Relaxed structures from a DFT study of interstitial Mg in In2O3 (Ia-3)

They can include metastable forms, forms that only their symmetry keeps from distorting, and reference structures, such as a clean host or a free molecule. Many lattices were held, and may come from another functional.

A supercell with the defect (32 In, 1 Mg and 48 O atoms, charge +2), relaxed in r2SCAN:
81
Lattice="0 0 -10.1756 0 10.1756 0 10.1756 0 0" pbc="T T T"
In 5.064 0.003 -10.164
In 0.011 5.064 -10.172
In 2.543 7.978 -10.171
O 3.459 1.341 -9.158
O 6.507 3.736 -9.198
O 1.424 6.419 -9.189
O 8.693 8.76 -9.19
Mg 1.245 1.245 -8.931
O 9.328 1.339 -8.854
O 6.419 0.987 -8.752
O 1.017 3.459 -8.834
O 3.755 4.131 -8.782
O 6.069 6.512 -8.831
O 4.124 8.732 -8.804
O 1.322 9.328 -8.836
O 8.85 6.01 -8.747
In 5.064 2.552 -7.963
In 10.171 7.614 -7.97
In 7.978 0.004 -7.633
In 2.213 5.063 -7.624
In 7.262 5.092 -7.631
In 3.011 10.028 -7.496
In 5.128 7.597 -7.269
In 10.028 2.679 -7.165
O 1.341 1.017 -6.716
O 3.747 6.042 -6.521
O 9.224 8.774 -6.453
O 6.446 9.211 -6.516
O 4.131 1.394 -6.42
O 6.042 3.654 -6.429
O 8.773 4.191 -6.446
O 0.977 6.507 -6.439
O 8.732 1.372 -6.052
O 6.523 6.43 -6.052
O 1.394 3.755 -6.045
O 3.73 8.773 -5.985
In 0.004 0.011 -5.112
In 2.552 2.213 -5.112
In 5.093 5.092 -5.083
In 10.173 5.116 -5.056
In 2.544 7.262 -5.083
In 7.639 7.981 -5.094
In 5.12 10.173 -5.059
In 7.598 2.907 -5.048
O 1.429 8.85 -4.165
O 6.512 1.345 -4.106
O 3.654 3.747 -4.134
O 8.734 6.434 -4.118
O 0.987 1.424 -3.757
O 3.736 0.977 -3.669
O 9.211 3.66 -3.73
O 6.43 4.124 -3.652
O 1.345 6.069 -3.664
O 4.124 6.523 -3.746
O 6.058 8.734 -3.741
O 8.832 9.221 -3.668
In 5.092 2.544 -2.914
In 10.159 7.612 -2.946
In 2.907 5.127 -2.578
In 2.206 10.171 -2.562
In 7.23 10.159 -2.563
In 7.981 5.082 -2.537
In 0.004 2.543 -2.198
In 5.082 7.638 -2.194
O 8.761 0.985 -1.483
O 4.191 3.73 -1.403
O 1.372 4.123 -1.443
O 6.434 6.058 -1.441
O 0.986 8.692 -1.415
O 3.722 9.224 -1.401
O 6.011 1.429 -1.325
O 9.221 6.508 -1.344
O 8.774 3.722 -0.952
O 3.66 6.446 -0.964
O 6.508 8.832 -0.954
O 1.34 1.321 -0.847
In 9.898 9.897 -0.278
In 2.68 3.011 -0.147
In 7.614 2.205 -0.005
In 5.116 5.12 -0.003
In 7.612 7.229 -0.017

A supercell with the defect (64 In, 1 Mg and 96 O atoms, charge +2), relaxed in r2SCAN:
161
Lattice="-10.1756 -10.1756 0 -10.1756 0 -10.1756 0 -10.1756 -10.1756" pbc="T T T"
In -15.232 -15.233 -20.348
O -11.657 -11.58 -19.367
Mg -19.098 -19.098 -19.098
O -16.594 -16.224 -18.952
O -14.29 -13.841 -18.997
In -13.061 -15.273 -17.796
In -12.364 -10.173 -17.804
In -15.26 -12.718 -17.463
In -10.319 -7.495 -17.338
O -8.832 -9.155 -16.9
O -16.602 -14.305 -16.693
O -13.904 -11.143 -16.69
O -16.224 -18.952 -16.594
O -14.304 -16.693 -16.602
O -11.124 -11.573 -16.63
O -18.952 -16.594 -16.224
O -13.834 -13.916 -16.236
O -11.619 -8.801 -16.232
In -12.718 -17.463 -15.26
In -15.254 -15.254 -15.254
In -17.796 -13.061 -15.272
In -12.722 -12.373 -15.263
In -10.17 -10.167 -15.289
In -7.622 -7.961 -15.283
In -20.349 -15.232 -15.232
In -5.057 -10.173 -15.232
O -13.842 -18.998 -14.289
O -16.694 -16.602 -14.304
O -11.602 -13.915 -14.298
O -8.752 -11.508 -14.327
O -13.838 -8.844 -14.289
O -9.201 -8.744 -13.988
O -11.143 -16.691 -13.904
O -16.237 -13.834 -13.915
O -14.298 -11.602 -13.915
O -11.521 -11.135 -13.858
O -11.146 -6.518 -13.924
O -13.916 -16.237 -13.833
O -18.998 -14.289 -13.841
O -8.844 -14.289 -13.837
O -6.437 -9.2 -13.847
In -15.273 -17.796 -13.061
In -10.188 -12.713 -13.071
In -17.463 -15.26 -12.718
In -12.373 -15.263 -12.721
In -13.071 -10.188 -12.712
In -7.973 -10.183 -12.736
In -2.94 -10.183 -12.749
In -12.377 -5.095 -12.715
In -10.173 -17.804 -12.363
In -15.263 -12.722 -12.373
In -5.095 -12.715 -12.377
In -10.178 -7.638 -12.39
O -11.58 -19.367 -11.657
O -8.801 -16.232 -11.618
O -13.915 -14.299 -11.602
O -19.367 -11.657 -11.58
O -6.433 -11.152 -11.609
O -16.63 -11.125 -11.572
O -11.533 -9.205 -11.608
O -8.838 -6.058 -11.607
O -11.135 -13.859 -11.521
O -9.204 -11.608 -11.532
O -14.328 -8.752 -11.508
O -4.132 -8.747 -11.516
O -6.068 -6.507 -11.524
O -11.145 -3.649 -11.52
O -8.76 -8.836 -11.175
O -11.609 -6.433 -11.152
O -11.572 -16.63 -11.124
O -16.691 -13.905 -11.143
O -6.518 -13.925 -11.146
O -13.858 -11.521 -11.134
O -3.649 -11.52 -11.145
In -7.495 -17.338 -10.318
In -10.168 -15.29 -10.17
In -12.713 -13.071 -10.188
In -17.804 -12.364 -10.172
In -7.638 -12.39 -10.178
In -15.29 -10.17 -10.167
In -10.186 -10.186 -10.185
In -5.088 -10.182 -10.177
In -12.736 -7.973 -10.183
In -2.549 -7.974 -10.178
In -7.636 -7.296 -10.185
In -10.177 -5.088 -10.181
In -5.094 -5.09 -10.184
In -12.749 -2.94 -10.182
O -8.744 -13.989 -9.2
O -11.608 -11.533 -9.204
O -16.9 -8.832 -9.155
O -6.51 -8.838 -9.208
O -13.847 -6.437 -9.199
O -3.661 -6.436 -9.207
O -8.76 -3.694 -9.194
O -0.827 -8.832 -8.851
O -9.155 -16.9 -8.831
O -11.508 -14.328 -8.751
O -14.289 -13.838 -8.843
O -16.232 -11.619 -8.801
O -6.057 -11.608 -8.838
O -8.836 -11.175 -8.759
O -3.694 -9.194 -8.759
O -11.176 -8.76 -8.836
O -9.208 -6.509 -8.837
O -6.436 -6.06 -8.758
O -8.851 -0.827 -8.831
O -13.989 -9.2 -8.744
O -11.517 -4.132 -8.747
In -10.183 -12.736 -7.972
In -15.283 -7.622 -7.96
In -5.097 -7.635 -7.978
In -10.178 -2.549 -7.974
In -7.961 -15.284 -7.621
In -12.39 -10.178 -7.638
In -7.295 -10.185 -7.636
In -7.979 -5.097 -7.635
In -2.919 -5.077 -7.646
In -17.338 -10.319 -7.495
In -10.185 -7.636 -7.295
In -5.055 -2.583 -7.273
O -13.925 -11.146 -6.518
O -8.837 -9.208 -6.509
O -11.524 -6.068 -6.506
O -1.401 -5.978 -6.458
O -6.437 -4.125 -6.52
O -9.2 -13.847 -6.436
O -11.152 -11.609 -6.432
O -6.06 -8.759 -6.436
O -4.125 -6.52 -6.437
O -9.208 -3.661 -6.436
O -6.507 -11.525 -6.068
O -11.608 -8.838 -6.057
O -8.759 -6.436 -6.059
O -3.659 -3.752 -6.052
O -6.458 -1.401 -5.978
In -12.715 -12.377 -5.095
In -10.182 -10.177 -5.088
In -5.09 -10.184 -5.093
In -7.635 -7.979 -5.096
In -2.583 -7.273 -5.055
In -10.184 -5.094 -5.09
In -5.096 -5.096 -5.095
In -7.646 -2.919 -5.077
O -8.747 -11.517 -4.132
O -6.52 -6.438 -4.124
O -1.443 -3.749 -4.114
O -6.053 -3.66 -3.752
O -6.437 -9.207 -3.66
O -9.194 -8.759 -3.694
O -3.752 -6.053 -3.659
O -4.114 -1.443 -3.748
O -11.52 -11.145 -3.649
In -10.183 -12.749 -2.939
In -5.077 -7.646 -2.919
In -7.273 -5.055 -2.583
In -7.974 -10.178 -2.549
O -5.978 -6.459 -1.4
O -3.749 -4.114 -1.443
O -8.832 -8.851 -0.826
In -0.27 -0.27 -0.269

A supercell with the defect (32 In, 1 Mg and 48 O atoms, charge +2), relaxed in HSE06:
81
Lattice="0 0 -10.1514 0 10.1514 0 10.1514 0 0" pbc="T T T"
In 2.534 7.958 -10.15
In 5.051 10.149 -10.146
O 6.488 3.723 -9.178
O 1.415 6.402 -9.168
O 8.673 8.736 -9.175
O 3.453 1.339 -9.14
Mg 1.24 1.24 -8.911
O 9.3 1.334 -8.831
O 1.01 3.453 -8.812
O 3.742 4.117 -8.762
O 6.053 6.491 -8.811
O 4.111 8.712 -8.786
O 1.319 9.299 -8.816
O 6.402 0.982 -8.736
O 8.824 5.995 -8.73
In 10.141 7.59 -7.955
In 5.051 2.544 -7.947
In 7.958 0 -7.617
In 2.204 5.051 -7.606
In 7.242 5.076 -7.615
In 3.006 10.008 -7.484
In 5.112 7.577 -7.254
In 10.008 2.666 -7.145
O 1.339 1.01 -6.697
O 3.734 6.027 -6.506
O 6.428 9.185 -6.502
O 4.118 1.389 -6.408
O 6.027 3.645 -6.416
O 8.751 4.172 -6.435
O 0.973 6.488 -6.427
O 9.196 8.75 -6.443
O 8.712 1.365 -6.04
O 1.389 3.742 -6.033
O 6.503 6.412 -6.042
O 3.716 8.751 -5.979
In 10.149 0.004 -5.099
In 2.544 2.204 -5.099
In 5.077 5.077 -5.074
In 2.535 7.242 -5.074
In 7.616 7.959 -5.084
In 5.104 10.145 -5.05
In 7.577 2.897 -5.039
In 10.145 5.1 -5.047
O 1.42 8.824 -4.155
O 6.491 1.339 -4.098
O 3.645 3.734 -4.123
O 8.713 6.416 -4.11
O 3.723 0.973 -3.663
O 0.982 1.414 -3.748
O 9.185 3.649 -3.722
O 1.339 6.053 -3.66
O 4.109 6.502 -3.738
O 6.041 8.713 -3.734
O 8.806 9.191 -3.664
O 6.413 4.108 -3.648
In 5.076 2.535 -2.909
In 10.131 7.589 -2.941
In 2.897 5.111 -2.574
In 2.196 10.141 -2.56
In 7.209 10.131 -2.561
In 7.959 5.066 -2.535
In 0 2.534 -2.193
In 5.066 7.616 -2.191
O 8.737 0.976 -1.478
O 4.172 3.715 -1.399
O 1.365 4.111 -1.439
O 6.416 6.04 -1.438
O 0.976 8.673 -1.414
O 3.708 9.196 -1.4
O 5.996 1.42 -1.327
O 9.191 6.486 -1.345
O 8.75 3.708 -0.954
O 3.649 6.428 -0.966
O 6.486 8.806 -0.96
O 1.334 1.319 -0.851
In 9.875 9.875 -0.276
In 2.666 3.006 -0.143
In 7.59 2.196 -0.009
In 0.004 5.051 -0.001
In 5.1 5.104 -0.005
In 7.589 7.209 -0.019

A supercell with the defect (32 In, 1 Mg and 48 O atoms, charge +2), relaxed in PBEsol:
81
Lattice="0 0 -10.1698 0 10.1698 0 10.1698 0 0" pbc="T T T"
In 5.057 0.002 -10.162
In 0.007 5.057 -10.167
In 2.539 7.971 -10.165
O 3.462 1.338 -9.159
O 6.497 3.731 -9.196
O 1.419 6.413 -9.184
O 8.683 8.754 -9.185
Mg 1.242 1.242 -8.927
O 9.313 1.339 -8.851
O 6.413 0.985 -8.75
O 1.01 3.462 -8.831
O 3.749 4.126 -8.781
O 6.064 6.505 -8.828
O 4.119 8.725 -8.801
O 1.318 9.312 -8.83
O 8.841 6.008 -8.746
In 5.057 2.547 -7.965
In 10.163 7.607 -7.97
In 7.972 0.003 -7.63
In 2.204 5.057 -7.622
In 7.252 5.086 -7.631
In 3.009 10.017 -7.491
In 5.122 7.589 -7.265
In 10.017 2.677 -7.16
O 1.339 1.01 -6.707
O 3.74 6.036 -6.519
O 9.213 8.767 -6.453
O 6.439 9.202 -6.513
O 4.126 1.388 -6.42
O 6.036 3.65 -6.429
O 8.762 4.188 -6.441
O 0.973 6.497 -6.438
O 8.725 1.368 -6.05
O 6.515 6.422 -6.051
O 1.388 3.749 -6.043
O 3.729 8.762 -5.981
In 0.002 0.007 -5.112
In 2.547 2.204 -5.112
In 5.085 5.085 -5.084
In 10.164 5.11 -5.053
In 2.538 7.252 -5.083
In 7.632 7.976 -5.094
In 5.116 10.164 -5.059
In 7.589 2.904 -5.047
O 1.423 8.841 -4.161
O 6.505 1.34 -4.105
O 3.65 3.74 -4.133
O 8.725 6.427 -4.116
O 0.985 1.418 -3.756
O 3.731 0.973 -3.672
O 9.202 3.656 -3.73
O 6.422 4.118 -3.654
O 1.341 6.064 -3.664
O 4.118 6.515 -3.747
O 6.053 8.725 -3.742
O 8.824 9.213 -3.671
In 5.086 2.538 -2.917
In 10.148 7.606 -2.948
In 2.904 5.122 -2.58
In 7.221 10.148 -2.563
In 2.199 10.163 -2.562
In 7.976 5.075 -2.538
In 0.004 2.539 -2.197
In 5.075 7.631 -2.193
O 8.754 0.984 -1.486
O 4.188 3.728 -1.407
O 1.368 4.119 -1.444
O 6.427 6.053 -1.444
O 0.984 8.683 -1.415
O 3.716 9.213 -1.402
O 6.008 1.423 -1.328
O 9.213 6.498 -1.345
O 8.767 3.716 -0.956
O 3.656 6.439 -0.967
O 6.498 8.823 -0.956
O 1.339 1.317 -0.856
In 9.886 9.886 -0.283
In 2.677 3.009 -0.152
In 7.607 2.199 -0.006
In 5.111 5.116 -0.005
In 7.606 7.221 -0.021
